Relaxed structures: AgZn

In AgZn, every Ag atom was replaced by Ti or Ni. Each began in the structure of AgZn, and the atoms and the lattice relaxed within its symmetry.

NiZn (Pm-3m), held on the lattice of AgZn, spin-polarized, relaxed in PBEsol (Quantum ESPRESSO):
{"group": "Pm-3m", "cell": {"a": 3.115}, "sites": [["Ni", "1a", 0, 0, 0], ["Zn", "1b", 0.5, 0.5, 0.5]]}
